Relaxed structures: HfVS4

In HfVS4, a fraction x of the Hf atoms was replaced by Zr. Every composition used one cell of 12 atoms with 2 of these sites, and the atoms and the lattice relaxed.

HfVS4 (Pc), spin-polarized, relaxed in PBEsol (VASP):
{"group": "Pc", "cell": {"a": 5.84, "b": 6.095, "c": 5.855, "beta": 90.65}, "sites": [["Hf", "2a", 0.2784, 0.3111, 0.7559], ["S", "2a", 0.0743, 0.3561, 0.3515], ["S", "2a", 0.4465, 0.0023, 0.4985], ["S", "2a", 0.578, 0.4853, 0.4992], ["S", "2a", 0.903, 0.1184, 0.8811], ["V", "2a", 0.7197, 0.1859, 0.2398]]}
